Relaxed structures: V3Au

In V3Au, one V atom in 24 was replaced by Rh or La. All runs used one cell of 32 atoms, in which the atoms and the lattice relaxed.

Rh substituting for V in V3Au (Pm-3n), 1 in 24, relaxed in r2SCAN:
{"group": "I-4m2", "cell": {"a": 9.67, "c": 9.698}, "sites": [["Au", "8i", 0, 0.2445, 0.8774], ["Au", "8i", 0, 0.2464, 0.3743], ["Rh", "2d", 0, 0.5, 0.75], ["V", "2a", 0, 0, 0], ["V", "2b", 0, 0, 0.5], ["V", "2c", 0, 0.5, 0.25], ["V", "4e", 0, 0, 0.2509], ["V", "4f", 0, 0.5, 0.0085], ["V", "16j", 0.124, 0.2535, 0.6266], ["V", "16j", 0.1264, 0.2538, 0.1259]]}

Rh substituting for V in V3Au (Pm-3n), 1 in 24, relaxed in PBEsol:
{"group": "I-4m2", "cell": {"a": 9.605, "c": 9.641}, "sites": [["Au", "8i", 0, 0.2452, 0.8781], ["Au", "8i", 0, 0.2461, 0.3745], ["Rh", "2d", 0, 0.5, 0.75], ["V", "2a", 0, 0, 0], ["V", "2b", 0, 0, 0.5], ["V", "2c", 0, 0.5, 0.25], ["V", "4e", 0, 0, 0.2497], ["V", "4f", 0, 0.5, 0.0098], ["V", "16j", 0.1232, 0.2535, 0.6268], ["V", "16j", 0.1268, 0.2534, 0.1266]]}

Rh substituting for V in V3Au (Pm-3n), 1 in 24, relaxed in r2SCAN+SOC:
{"group": "I-4m2", "cell": {"a": 9.657, "c": 9.689}, "sites": [["Au", "8i", 0, 0.2443, 0.8776], ["Au", "8i", 0, 0.2462, 0.3743], ["Rh", "2d", 0, 0.5, 0.75], ["V", "2a", 0, 0, 0], ["V", "2b", 0, 0, 0.5], ["V", "2c", 0, 0.5, 0.25], ["V", "4e", 0, 0, 0.2508], ["V", "4f", 0, 0.5, 0.0086], ["V", "16j", 0.1238, 0.2536, 0.6266], ["V", "16j", 0.1265, 0.254, 0.126]]}

Rh substituting for V in V3Au (Pm-3n), 1 in 24, relaxed in HSE06:
{"group": "I-4m2", "cell": {"a": 9.649, "c": 9.652}, "sites": [["Au", "8i", 0, 0.2438, 0.8754], ["Au", "8i", 0, 0.2475, 0.3737], ["Rh", "2d", 0, 0.5, 0.75], ["V", "2a", 0, 0, 0], ["V", "2b", 0, 0, 0.5], ["V", "2c", 0, 0.5, 0.25], ["V", "4e", 0, 0, 0.2523], ["V", "4f", 0, 0.5, 0.0017], ["V", "16j", 0.1255, 0.2543, 0.1246], ["V", "16j", 0.1276, 0.2533, 0.6254]]}

La substituting for V in V3Au (Pm-3n), 1 in 24, relaxed in r2SCAN:
{"group": "I-4m2", "cell": {"a": 9.815, "c": 9.805}, "sites": [["Au", "8i", 0, 0.2386, 0.8753], ["Au", "8i", 0, 0.2504, 0.3664], ["La", "2d", 0, 0.5, 0.75], ["V", "2a", 0, 0, 0], ["V", "2b", 0, 0, 0.5], ["V", "2c", 0, 0.5, 0.25], ["V", "4e", 0, 0, 0.2494], ["V", "4f", 0, 0.5, 0.0217], ["V", "16j", 0.1227, 0.252, 0.1209], ["V", "16j", 0.1285, 0.2405, 0.6121]]}

La substituting for V in V3Au (Pm-3n), 1 in 24, relaxed in PBEsol:
{"group": "I-4m2", "cell": {"a": 9.747, "c": 9.722}, "sites": [["Au", "8i", 0, 0.2394, 0.8769], ["Au", "8i", 0, 0.2502, 0.3689], ["La", "2d", 0, 0.5, 0.75], ["V", "2a", 0, 0, 0], ["V", "2b", 0, 0, 0.5], ["V", "2c", 0, 0.5, 0.25], ["V", "4e", 0, 0, 0.2494], ["V", "4f", 0, 0.5, 0.0206], ["V", "16j", 0.1238, 0.252, 0.1224], ["V", "16j", 0.1283, 0.2415, 0.6152]]}

La substituting for V in V3Au (Pm-3n), 1 in 24, relaxed in r2SCAN+SOC:
{"group": "I-4m2", "cell": {"a": 9.803, "c": 9.791}, "sites": [["Au", "8i", 0, 0.2384, 0.8755], ["Au", "8i", 0, 0.2503, 0.3668], ["La", "2d", 0, 0.5, 0.75], ["V", "2a", 0, 0, 0], ["V", "2b", 0, 0, 0.5], ["V", "2c", 0, 0.5, 0.25], ["V", "4e", 0, 0, 0.2497], ["V", "4f", 0, 0.5, 0.0214], ["V", "16j", 0.1228, 0.2521, 0.121], ["V", "16j", 0.1284, 0.2407, 0.6127]]}

La substituting for V in V3Au (Pm-3n), 1 in 24, relaxed in HSE06:
{"group": "I-4m2", "cell": {"a": 9.766, "c": 9.84}, "sites": [["Au", "8i", 0, 0.2367, 0.8737], ["Au", "8i", 0, 0.2493, 0.3593], ["La", "2d", 0, 0.5, 0.75], ["V", "2a", 0, 0, 0], ["V", "2b", 0, 0, 0.5], ["V", "2c", 0, 0.5, 0.25], ["V", "4e", 0, 0, 0.249], ["V", "4f", 0, 0.5, 0.0252], ["V", "16j", 0.1216, 0.2533, 0.1181], ["V", "16j", 0.1284, 0.2404, 0.6019]]}
